Relaxed structures: GeSiO4

A uniaxial stress strained GeSiO4 along [110]. Positive strain is tensile. Indices refer to the conventional cell of the ordered crystal (I41md). On the tetragonal axes of the simpler crystal in which Si and Ge aren't told apart, [110] is of the type <100>. The atoms and the rest of the lattice relaxed, so that the only stress is the imposed one.

GeSiO4 (I41md), -2% uniaxial strain along [110], relaxed in r2SCAN:
{"group": "Fdd2", "cell": {"a": 8.428, "b": 8.679, "c": 5.56}, "sites": [["Ge", "8a", 0, 0, 0.7499], ["O", "16b", 0.0998, 0.4074, 0.9884], ["O", "16b", 0.1002, 0.4048, 0.5113], ["Si", "8a", 0, 0, 0.2509]]}

GeSiO4 (I41md), -2% uniaxial strain along [110], relaxed in PBEsol:
{"group": "Fdd2", "cell": {"a": 8.453, "b": 8.708, "c": 5.583}, "sites": [["Ge", "8a", 0, 0, 0.75], ["O", "16b", 0.0999, 0.4078, 0.9881], ["O", "16b", 0.1003, 0.4049, 0.5116], ["Si", "8a", 0, 0, 0.2507]]}

GeSiO4 (I41md), -1% uniaxial strain along [110], relaxed in r2SCAN:
{"group": "Fdd2", "cell": {"a": 8.514, "b": 8.639, "c": 5.552}, "sites": [["Ge", "8a", 0, 0, 0.7499], ["O", "16b", 0.0978, 0.4057, 0.9884], ["O", "16b", 0.0988, 0.4037, 0.5113], ["Si", "8a", 0, 0, 0.2509]]}

GeSiO4 (I41md), +1% uniaxial strain along [110], relaxed in r2SCAN:
{"group": "Fdd2", "cell": {"a": 8.561, "b": 8.686, "c": 5.536}, "sites": [["Ge", "8a", 0, 0, 0.5002], ["O", "16b", 0.0976, 0.0942, 0.7617], ["O", "16b", 0.0984, 0.096, 0.2387], ["Si", "8a", 0, 0, 0.9991]]}

GeSiO4 (I41md), +2% uniaxial strain along [110], relaxed in r2SCAN:
{"group": "Fdd2", "cell": {"a": 8.525, "b": 8.772, "c": 5.526}, "sites": [["Ge", "8a", 0, 0, 0.5002], ["O", "16b", 0.0991, 0.0925, 0.7617], ["O", "16b", 0.0993, 0.0948, 0.2386], ["Si", "8a", 0, 0, 0.9991]]}

GeSiO4 (I41md), +2% uniaxial strain along [110], relaxed in PBEsol:
{"group": "Fdd2", "cell": {"a": 8.547, "b": 8.798, "c": 5.55}, "sites": [["Ge", "8a", 0, 0, 0.5001], ["O", "16b", 0.0992, 0.0922, 0.762], ["O", "16b", 0.0995, 0.0947, 0.2383], ["Si", "8a", 0, 0, 0.9993]]}

GeSiO4 (I41md), +2% uniaxial strain along [110], other dimensions held, relaxed in r2SCAN:
{"group": "Fdd2", "cell": {"a": 8.6, "b": 8.772, "c": 5.544}, "sites": [["Ge", "8a", 0, 0, 0.5003], ["O", "16b", 0.0977, 0.0934, 0.7617], ["O", "16b", 0.0983, 0.0952, 0.2386], ["Si", "8a", 0, 0, 0.9991]]}

GeSiO4 (I41md), +2% uniaxial strain along [110], other dimensions held, relaxed in PBEsol:
{"group": "Fdd2", "cell": {"a": 8.625, "b": 8.798, "c": 5.568}, "sites": [["Ge", "8a", 0, 0, 0.5001], ["O", "16b", 0.0977, 0.0931, 0.7621], ["O", "16b", 0.0983, 0.0952, 0.2382], ["Si", "8a", 0, 0, 0.9993]]}
